Relaxed structures: HfZrNb2Ge2

In HfZrNb2Ge2, every Nb atom was replaced by V or Mo. Each began in the structure of HfZrNb2Ge2, and the atoms and the lattice relaxed within its symmetry.

HfZrNb2Ge2 (I4mm), relaxed in LDA (GPAW):
{"group": "I4mm", "cell": {"a": 3.788, "c": 14.645}, "sites": [["Ge", "2a", 0, 0, 0.1869], ["Ge", "2a", 0, 0, 0.4584], ["Hf", "2a", 0, 0, 0.9999], ["Nb", "4b", 0, 0.5, 0.323], ["Zr", "2a", 0, 0, 0.6451]]}

HfZrNb2Ge2 (I4mm), relaxed in mBEEF (VASP):
{"group": "I4mm", "cell": {"a": 3.828, "c": 14.751}, "sites": [["Ge", "2a", 0, 0, 0.1871], ["Ge", "2a", 0, 0, 0.4583], ["Hf", "2a", 0, 0, 0.9994], ["Nb", "4b", 0, 0.5, 0.3232], ["Zr", "2a", 0, 0, 0.6451]]}

HfZrNb2Ge2 (I4mm), relaxed in HISS (our DFT code):
{"group": "I4mm", "cell": {"a": 3.844, "c": 14.811}, "sites": [["Ge", "2a", 0, 0, 0.1882], ["Ge", "2a", 0, 0, 0.4571], ["Hf", "2a", 0, 0, 0.9998], ["Nb", "4b", 0, 0.5, 0.323], ["Zr", "2a", 0, 0, 0.6452]]}

HfZrNb2Ge2 (I4mm), relaxed in HSE06 (our DFT code):
{"group": "I4mm", "cell": {"a": 3.848, "c": 14.845}, "sites": [["Ge", "2a", 0, 0, 0.1878], ["Ge", "2a", 0, 0, 0.4575], ["Hf", "2a", 0, 0, 0.9998], ["Nb", "4b", 0, 0.5, 0.3229], ["Zr", "2a", 0, 0, 0.6453]]}

HfZrV2Ge2 (I4mm), relaxed in PBEsol (our DFT code):
{"group": "I4mm", "cell": {"a": 3.688, "c": 14.353}, "sites": [["Ge", "2a", 0, 0, 0.1954], ["Ge", "2a", 0, 0, 0.45], ["Hf", "2a", 0, 0, 0.9993], ["V", "4b", 0, 0.5, 0.323], ["Zr", "2a", 0, 0, 0.6454]]}

HfZrV2Ge2 (I4mm), relaxed in r2SCAN+SOC (our DFT code):
{"group": "I4mm", "cell": {"a": 3.718, "c": 14.446}, "sites": [["Ge", "2a", 0, 0, 0.1956], ["Ge", "2a", 0, 0, 0.45], ["Hf", "2a", 0, 0, 0.9988], ["V", "4b", 0, 0.5, 0.3231], ["Zr", "2a", 0, 0, 0.6456]]}

HfZrV2Ge2 (I4mm), relaxed in mBEEF (VASP):
{"group": "I4mm", "cell": {"a": 3.687, "c": 14.394}, "sites": [["Ge", "2a", 0, 0, 0.1951], ["Ge", "2a", 0, 0, 0.4516], ["Hf", "2a", 0, 0, 0.9981], ["V", "4b", 0, 0.5, 0.3232], ["Zr", "2a", 0, 0, 0.645]]}

HfZrV2Ge2 (I4mm), relaxed in HISS (our DFT code):
{"group": "I4mm", "cell": {"a": 3.69, "c": 14.45}, "sites": [["Ge", "2a", 0, 0, 0.1969], ["Ge", "2a", 0, 0, 0.4486], ["Hf", "2a", 0, 0, 0.9997], ["V", "4b", 0, 0.5, 0.3229], ["Zr", "2a", 0, 0, 0.645]]}

HfZrV2Ge2 (I4mm), relaxed in HSE06 (our DFT code):
{"group": "I4mm", "cell": {"a": 3.708, "c": 14.435}, "sites": [["Ge", "2a", 0, 0, 0.1963], ["Ge", "2a", 0, 0, 0.4492], ["Hf", "2a", 0, 0, 0.9991], ["V", "4b", 0, 0.5, 0.3229], ["Zr", "2a", 0, 0, 0.6458]]}

HfZrMo2Ge2 (I4mm), relaxed in PBEsol (our DFT code):
{"group": "I4mm", "cell": {"a": 3.804, "c": 14.217}, "sites": [["Ge", "2a", 0, 0, 0.1887], ["Ge", "2a", 0, 0, 0.4567], ["Hf", "2a", 0, 0, 0.9935], ["Mo", "4b", 0, 0.5, 0.3231], ["Zr", "2a", 0, 0, 0.6511]]}

HfZrMo2Ge2 (I4mm), relaxed in LDA (GPAW):
{"group": "I4mm", "cell": {"a": 3.776, "c": 14.103}, "sites": [["Ge", "2a", 0, 0, 0.1884], ["Ge", "2a", 0, 0, 0.457], ["Hf", "2a", 0, 0, 0.9934], ["Mo", "4b", 0, 0.5, 0.3231], ["Zr", "2a", 0, 0, 0.6512]]}

HfZrMo2Ge2 (I4mm), relaxed in r2SCAN+SOC (our DFT code):
{"group": "I4mm", "cell": {"a": 3.835, "c": 14.298}, "sites": [["Ge", "2a", 0, 0, 0.1885], ["Ge", "2a", 0, 0, 0.4569], ["Hf", "2a", 0, 0, 0.9929], ["Mo", "4b", 0, 0.5, 0.3232], ["Zr", "2a", 0, 0, 0.6516]]}

HfZrMo2Ge2 (I4mm), relaxed in mBEEF (VASP):
{"group": "I4mm", "cell": {"a": 3.807, "c": 14.229}, "sites": [["Ge", "2a", 0, 0, 0.1894], ["Ge", "2a", 0, 0, 0.4571], ["Hf", "2a", 0, 0, 0.9928], ["Mo", "4b", 0, 0.5, 0.3232], ["Zr", "2a", 0, 0, 0.6505]]}

HfZrMo2Ge2 (I4mm), relaxed in HISS (our DFT code):
{"group": "I4mm", "cell": {"a": 3.814, "c": 14.243}, "sites": [["Ge", "2a", 0, 0, 0.189], ["Ge", "2a", 0, 0, 0.4563], ["Hf", "2a", 0, 0, 0.9932], ["Mo", "4b", 0, 0.5, 0.323], ["Zr", "2a", 0, 0, 0.6516]]}

HfZrMo2Ge2 (I4mm), relaxed in HSE06 (our DFT code):
{"group": "I4mm", "cell": {"a": 3.825, "c": 14.277}, "sites": [["Ge", "2a", 0, 0, 0.189], ["Ge", "2a", 0, 0, 0.4563], ["Hf", "2a", 0, 0, 0.9931], ["Mo", "4b", 0, 0.5, 0.323], ["Zr", "2a", 0, 0, 0.6517]]}

HfZrV2Ge2 (I4mm), held on the lattice of HfZrNb2Ge2, relaxed in r2SCAN (our DFT code):
{"group": "I4mm", "cell": {"a": 3.855, "c": 14.877}, "sites": [["Ge", "2a", 0, 0, 0.1964], ["Ge", "2a", 0, 0, 0.4493], ["Hf", "2a", 0, 0, 0.9965], ["V", "4b", 0, 0.5, 0.3232], ["Zr", "2a", 0, 0, 0.6476]]}

HfZrV2Ge2 (I4mm), held on the lattice of HfZrNb2Ge2, relaxed in PBEsol (our DFT code):
{"group": "I4mm", "cell": {"a": 3.823, "c": 14.755}, "sites": [["Ge", "2a", 0, 0, 0.1963], ["Ge", "2a", 0, 0, 0.4493], ["Hf", "2a", 0, 0, 0.997], ["V", "4b", 0, 0.5, 0.3231], ["Zr", "2a", 0, 0, 0.6474]]}

HfZrV2Ge2 (I4mm), held on the lattice of HfZrNb2Ge2, relaxed in r2SCAN+SOC (our DFT code):
{"group": "I4mm", "cell": {"a": 3.854, "c": 14.872}, "sites": [["Ge", "2a", 0, 0, 0.1964], ["Ge", "2a", 0, 0, 0.4494], ["Hf", "2a", 0, 0, 0.9964], ["V", "4b", 0, 0.5, 0.3232], ["Zr", "2a", 0, 0, 0.6476]]}

HfZrV2Ge2 (I4mm), held on the lattice of HfZrNb2Ge2, relaxed in mBEEF (VASP):
{"group": "I4mm", "cell": {"a": 3.828, "c": 14.751}, "sites": [["Ge", "2a", 0, 0, 0.1952], ["Ge", "2a", 0, 0, 0.4507], ["Hf", "2a", 0, 0, 0.9958], ["V", "4b", 0, 0.5, 0.3233], ["Zr", "2a", 0, 0, 0.648]]}

HfZrV2Ge2 (I4mm), held on the lattice of HfZrNb2Ge2, relaxed in HISS (our DFT code):
{"group": "I4mm", "cell": {"a": 3.844, "c": 14.811}, "sites": [["Ge", "2a", 0, 0, 0.1974], ["Ge", "2a", 0, 0, 0.4483], ["Hf", "2a", 0, 0, 0.9975], ["V", "4b", 0, 0.5, 0.323], ["Zr", "2a", 0, 0, 0.6471]]}

HfZrV2Ge2 (I4mm), held on the lattice of HfZrNb2Ge2, relaxed in HSE06 (our DFT code):
{"group": "I4mm", "cell": {"a": 3.848, "c": 14.845}, "sites": [["Ge", "2a", 0, 0, 0.1971], ["Ge", "2a", 0, 0, 0.4485], ["Hf", "2a", 0, 0, 0.997], ["V", "4b", 0, 0.5, 0.323], ["Zr", "2a", 0, 0, 0.6476]]}
